Relaxed structures: Sr3GeO

Hydrostatic pressure was applied to Sr3GeO. The atoms and the lattice relaxed at each pressure.

Sr3GeO (Pnma), relaxed in LDA (VASP):
{"group": "Pnma", "cell": {"a": 7.011, "b": 9.914, "c": 6.995}, "sites": [["Ge", "4c", 0.0238, 0.25, 0.4944], ["O", "4a", 0, 0, 0], ["Sr", "4c", 0.0091, 0.75, 0.0608], ["Sr", "8d", 0.221, 0.5316, 0.7205]]}

Sr3GeO (Pnma), at 2 GPa, relaxed in r2SCAN (VASP):
{"group": "Pnma", "cell": {"a": 7.064, "b": 10.0, "c": 7.064}, "sites": [["Ge", "4c", 0.021, 0.25, 0.4955], ["O", "4a", 0, 0, 0], ["Sr", "4c", 0.0078, 0.75, 0.0592], ["Sr", "8d", 0.2219, 0.5307, 0.7216]]}

Sr3GeO (Pnma), at 2 GPa, relaxed in PBEsol (GPAW):
{"group": "Pnma", "cell": {"a": 7.005, "b": 9.917, "c": 7.005}, "sites": [["Ge", "4c", 0.0212, 0.25, 0.4952], ["O", "4a", 0, 0, 0], ["Sr", "4c", 0.0074, 0.75, 0.059], ["Sr", "8d", 0.2226, 0.5305, 0.7222]]}

Sr3GeO (Pnma), at 2 GPa, relaxed in LDA (VASP):
{"group": "Pnma", "cell": {"a": 6.923, "b": 9.803, "c": 6.926}, "sites": [["Ge", "4c", 0.0213, 0.25, 0.495], ["O", "4a", 0, 0, 0], ["Sr", "4c", 0.0077, 0.75, 0.0604], ["Sr", "8d", 0.2227, 0.5312, 0.7222]]}

Sr3GeO (Pnma), at 4 GPa, relaxed in r2SCAN (VASP):
{"group": "Pnma", "cell": {"a": 6.98, "b": 9.892, "c": 6.997}, "sites": [["Ge", "4c", 0.0191, 0.25, 0.4959], ["O", "4a", 0, 0, 0], ["Sr", "4c", 0.0065, 0.75, 0.0586], ["Sr", "8d", 0.2235, 0.5302, 0.7232]]}

Sr3GeO (Pnma), at 4 GPa, relaxed in PBEsol (GPAW):
{"group": "Pnma", "cell": {"a": 6.922, "b": 9.809, "c": 6.939}, "sites": [["Ge", "4c", 0.0189, 0.25, 0.4958], ["O", "4a", 0, 0, 0], ["Sr", "4c", 0.0061, 0.75, 0.0585], ["Sr", "8d", 0.2245, 0.5301, 0.7241]]}

Sr3GeO (Pnma), at 4 GPa, relaxed in LDA (VASP):
{"group": "Pnma", "cell": {"a": 6.849, "b": 9.703, "c": 6.867}, "sites": [["Ge", "4c", 0.0196, 0.25, 0.4954], ["O", "4a", 0, 0, 0], ["Sr", "4c", 0.0066, 0.75, 0.0604], ["Sr", "8d", 0.2242, 0.5311, 0.7238]]}

Sr3GeO (Pnma), at 6 GPa, relaxed in r2SCAN (VASP):
{"group": "Pnma", "cell": {"a": 6.909, "b": 9.796, "c": 6.939}, "sites": [["Ge", "4c", 0.0176, 0.25, 0.4963], ["O", "4a", 0, 0, 0], ["Sr", "4c", 0.0054, 0.75, 0.0583], ["Sr", "8d", 0.225, 0.5299, 0.7248]]}

Sr3GeO (Pnma), at 6 GPa, relaxed in PBEsol (GPAW):
{"group": "Pnma", "cell": {"a": 6.851, "b": 9.713, "c": 6.881}, "sites": [["Ge", "4c", 0.0172, 0.25, 0.4961], ["O", "4a", 0, 0, 0], ["Sr", "4c", 0.0051, 0.75, 0.0584], ["Sr", "8d", 0.2261, 0.53, 0.7259]]}

Sr3GeO (Pnma), at 6 GPa, relaxed in LDA (VASP):
{"group": "Pnma", "cell": {"a": 6.774, "b": 9.618, "c": 6.815}, "sites": [["Ge", "4c", 0.0145, 0.25, 0.4962], ["O", "4a", 0, 0, 0], ["Sr", "4c", 0.004, 0.75, 0.0596], ["Sr", "8d", 0.2292, 0.5304, 0.7291]]}
